Relaxed structures: InGaN2

The crystal structure of InGaN2 was changed from P-6m2 to I-42d or Pna21. The composition was held, and the atoms and the lattice relaxed within each structure's symmetry.

InGaN2 (I-42d), relaxed in r2SCAN (VASP):
{"group": "I-42d", "cell": {"a": 4.777, "c": 9.38}, "sites": [["Ga", "4a", 0, 0, 0], ["In", "4b", 0, 0, 0.5], ["N", "8d", 0.2141, 0.25, 0.125]]}

InGaN2 (Pna21), relaxed in r2SCAN (VASP):
{"group": "Pna2_1", "cell": {"a": 5.812, "b": 6.75, "c": 5.453}, "sites": [["Ga", "4a", 0.0768, 0.1256, 0.0044], ["In", "4a", 0.0894, 0.6238, 0.0024], ["N", "4a", 0.0652, 0.109, 0.3624], ["N", "4a", 0.0997, 0.641, 0.4008]]}

InGaN2 (Pna21), relaxed in PBEsol (Quantum ESPRESSO):
{"group": "Pna2_1", "cell": {"a": 5.797, "b": 6.733, "c": 5.446}, "sites": [["Ga", "4a", 0.0772, 0.1257, 0.0044], ["In", "4a", 0.0892, 0.6238, 0.0028], ["N", "4a", 0.0653, 0.1089, 0.3623], ["N", "4a", 0.0994, 0.6411, 0.4004]]}
